Relaxed structures: Cd4SeTe3

In Cd4SeTe3, every Cd atom was replaced by Mg, Zn, Hg or Pb. Each began in the structure of Cd4SeTe3, and the atoms and the lattice relaxed within its symmetry.

Cd4SeTe3 (P3m1), relaxed in SCAN (VASP):
{"group": "P3m1", "cell": {"a": 4.546, "c": 14.856}, "sites": [["Cd", "1b", "1/3", "2/3", 0.5109], ["Cd", "1b", "1/3", "2/3", 0.9966], ["Cd", "1c", "2/3", "1/3", 0.2541], ["Cd", "1c", "2/3", "1/3", 0.7383], ["Se", "1b", "1/3", "2/3", 0.6897], ["Te", "1b", "1/3", "2/3", 0.1868], ["Te", "1c", "2/3", "1/3", 0.4442], ["Te", "1c", "2/3", "1/3", 0.9295]]}

Mg4SeTe3 (P3m1), relaxed in PBE (VASP):
{"group": "P3m1", "cell": {"a": 4.519, "c": 14.681}, "sites": [["Mg", "1b", "1/3", "2/3", 0.5141], ["Mg", "1b", "1/3", "2/3", 0.9947], ["Mg", "1c", "2/3", "1/3", 0.2541], ["Mg", "1c", "2/3", "1/3", 0.7355], ["Se", "1b", "1/3", "2/3", 0.6905], ["Te", "1b", "1/3", "2/3", 0.187], ["Te", "1c", "2/3", "1/3", 0.4463], ["Te", "1c", "2/3", "1/3", 0.9278]]}

Mg4SeTe3 (P3m1), relaxed in SCAN (VASP):
{"group": "P3m1", "cell": {"a": 4.475, "c": 14.572}, "sites": [["Mg", "1b", "1/3", "2/3", 0.5144], ["Mg", "1b", "1/3", "2/3", 0.9948], ["Mg", "1c", "2/3", "1/3", 0.2542], ["Mg", "1c", "2/3", "1/3", 0.7356], ["Se", "1b", "1/3", "2/3", 0.6904], ["Te", "1b", "1/3", "2/3", 0.1868], ["Te", "1c", "2/3", "1/3", 0.4462], ["Te", "1c", "2/3", "1/3", 0.9276]]}

Zn4SeTe3 (P3m1), relaxed in PBE (VASP):
{"group": "P3m1", "cell": {"a": 4.289, "c": 14.081}, "sites": [["Se", "1b", "1/3", "2/3", 0.688], ["Te", "1b", "1/3", "2/3", 0.1868], ["Te", "1c", "2/3", "1/3", 0.4436], ["Te", "1c", "2/3", "1/3", 0.9302], ["Zn", "1b", "1/3", "2/3", 0.5109], ["Zn", "1b", "1/3", "2/3", 0.997], ["Zn", "1c", "2/3", "1/3", 0.2538], ["Zn", "1c", "2/3", "1/3", 0.7397]]}

Hg4SeTe3 (P3m1), relaxed in PBE (VASP) (doubtful):
{"group": "P3m1", "cell": {"a": 4.638, "c": 15.196}, "sites": [["Hg", "1b", "1/3", "2/3", 0.5092], ["Hg", "1b", "1/3", "2/3", 0.9973], ["Hg", "1c", "2/3", "1/3", 0.2538], ["Hg", "1c", "2/3", "1/3", 0.7404], ["Se", "1b", "1/3", "2/3", 0.6885], ["Te", "1b", "1/3", "2/3", 0.1869], ["Te", "1c", "2/3", "1/3", 0.443], ["Te", "1c", "2/3", "1/3", 0.9308]]}

Hg4SeTe3 (P3m1), relaxed in SCAN (VASP):
{"group": "P3m1", "cell": {"a": 4.528, "c": 14.849}, "sites": [["Hg", "1b", "1/3", "2/3", 0.5075], ["Hg", "1b", "1/3", "2/3", 0.9979], ["Hg", "1c", "2/3", "1/3", 0.2539], ["Hg", "1c", "2/3", "1/3", 0.742], ["Se", "1b", "1/3", "2/3", 0.6879], ["Te", "1b", "1/3", "2/3", 0.1869], ["Te", "1c", "2/3", "1/3", 0.4425], ["Te", "1c", "2/3", "1/3", 0.9313]]}

Pb4SeTe3 (P3m1), unstable to distortion according to a learned potential, relaxed in PBE (VASP):
{"group": "P3m1", "cell": {"a": 5.461, "c": 13.119}, "sites": [["Pb", "1b", "1/3", "2/3", 0.4857], ["Pb", "1b", "1/3", "2/3", 0.9678], ["Pb", "1c", "2/3", "1/3", 0.2207], ["Pb", "1c", "2/3", "1/3", 0.7196], ["Se", "1b", "1/3", "2/3", 0.7146], ["Te", "1b", "1/3", "2/3", 0.2133], ["Te", "1c", "2/3", "1/3", 0.4657], ["Te", "1c", "2/3", "1/3", 0.9626]]}

Pb4SeTe3 (P3m1), unstable to distortion according to a learned potential, relaxed in SCAN (VASP):
{"group": "P3m1", "cell": {"a": 5.384, "c": 13.107}, "sites": [["Pb", "1b", "1/3", "2/3", 0.4897], ["Pb", "1b", "1/3", "2/3", 0.9717], ["Pb", "1c", "2/3", "1/3", 0.2258], ["Pb", "1c", "2/3", "1/3", 0.7222], ["Se", "1b", "1/3", "2/3", 0.7111], ["Te", "1b", "1/3", "2/3", 0.209], ["Te", "1c", "2/3", "1/3", 0.4624], ["Te", "1c", "2/3", "1/3", 0.9579]]}

Hg4SeTe3 (P3m1), held on the lattice of Cd4SeTe3, relaxed in PBE (VASP):
{"group": "P3m1", "cell": {"a": 4.606, "c": 15.075}, "sites": [["Hg", "1b", "1/3", "2/3", 0.5094], ["Hg", "1b", "1/3", "2/3", 0.9973], ["Hg", "1c", "2/3", "1/3", 0.2539], ["Hg", "1c", "2/3", "1/3", 0.7401], ["Se", "1b", "1/3", "2/3", 0.6889], ["Te", "1b", "1/3", "2/3", 0.1868], ["Te", "1c", "2/3", "1/3", 0.4431], ["Te", "1c", "2/3", "1/3", 0.9306]]}

Hg4SeTe3 (P3m1), held on the lattice of Cd4SeTe3, relaxed in SCAN (VASP):
{"group": "P3m1", "cell": {"a": 4.545, "c": 14.861}, "sites": [["Hg", "1b", "1/3", "2/3", 0.5073], ["Hg", "1b", "1/3", "2/3", 0.9977], ["Hg", "1c", "2/3", "1/3", 0.2537], ["Hg", "1c", "2/3", "1/3", 0.742], ["Se", "1b", "1/3", "2/3", 0.688], ["Te", "1b", "1/3", "2/3", 0.187], ["Te", "1c", "2/3", "1/3", 0.4427], ["Te", "1c", "2/3", "1/3", 0.9315]]}
